Crystal record: Ag2ZnMn3O8 (R-3m)

The starting structure is that of Li2MgMn3O8 (R-3m), with Mg replaced by Zn, and Li replaced by Ag.

Method
VASP relaxed the atoms and the lattice in PBE+U, with PBE PAW potentials (O, Mn_pv, Zn, Ag), a 520 eV cutoff, Gaussian smearing of 0.05 eV, U = 3.9 eV on Mn d and 5×5×5 k-points along the computed cell's own vectors. r2SCAN was run once at that geometry, with no U, from the same starting spins. The spins are collinear and spin–orbit coupling is left out, so no moment has an orbital part. An atom's moment is the part within a sphere round it, so the atoms' moments needn't add up to the cell's. In a test, such moments on V to Ni lay typically 0.2 to 0.4 μB from measured ordered moments. In a test, a search of spin orders like the one below ended with antiparallel spins for three in four known antiferromagnets, and with parallel ones for seven in eight ferromagnets.

Computing times, on virtual CPUs of a shared server
Method | k-points | Work | Runs | Total CPU time
PBE+U (VASP) | 5×5×5 | 1 cell of 14 atoms, relaxed | 6 | 3.6 h
r2SCAN (VASP) | 5×5×5 | 1 cell of 14 atoms, fixed geometry | 1 | 22 min
A total includes any relaxation, mostly from another method's geometry, and further runs for band edges, spin states, other properties or references, whose cells and meshes can differ.

In a metal, r2SCAN tends to overstate moments. The PBE+U formation energy is against the pure elements, each relaxed by the same method but with no U on Mn. It includes the fitted corrections of Wang et al. (2021) that the Materials Project uses: −0.687 eV for each O and −1.668 eV for each Mn. In a test on known compounds, such values lay typically 0.05 eV per atom from measured enthalpies, and over 0.18 in one case of ten. It doesn't show whether the crystal is stable against other compounds.

Structure
The crystal is trigonal (R-3m). Its 14-atom cell in extended XYZ format, in Å:
14
Lattice="3.0209 1.7441 5.2485 -3.0209 1.7441 5.2485 0 -3.4883 5.2485" pbc="T T T"
O 0 0 4.26
O -1.31 0.756 6.313
O 0 -1.513 6.313
O 1.31 0.756 6.313
O -1.31 -0.756 9.433
O 0 1.513 9.433
O 1.31 -0.756 9.433
O 0 0 11.485
Mn -1.51 -0.872 5.248
Mn 0 1.744 5.248
Mn 1.51 -0.872 5.248
Zn 0 0 7.873
Ag 0 0 2.077
Ag 0 0 13.669

Spin moments in μB, in the same order of atoms:
PBE+U: −0.18 −0.11 −0.11 −0.11 −0.11 −0.11 −0.11 −0.18 3.41 3.41 3.41 0.03 −0.15 −0.15
r2SCAN: −0.09 −0.03 −0.03 −0.03 −0.03 −0.03 −0.03 −0.09 3.08 3.08 3.08 0.03 −0.07 −0.07

Results
Property | Method and value
Net spin moment of the 14-atom cell | PBE+U gives 9.00 μB, r2SCAN gives 9.00 μB
Formation energy | PBE+U gives −1.474 eV/atom
Volume | PBE+U gives 11.85 Å³ per atom

In PBE+U the state given has parallel spins, and no gap or one of under 0.1 eV. Its spins started with sizes of 5 μB on Mn. The crystal was first relaxed from a start with parallel spins, and two other patterns of signs were then tried at that geometry. The first state is the one given. The nearest other had antiparallel spins that cancel, and lay 2 meV per atom of Mn above it. So small a difference leaves the true order open. The relaxation kept the symmetry of the atoms and their starting spins. Any distortions of under 0.02 Å were then averaged out.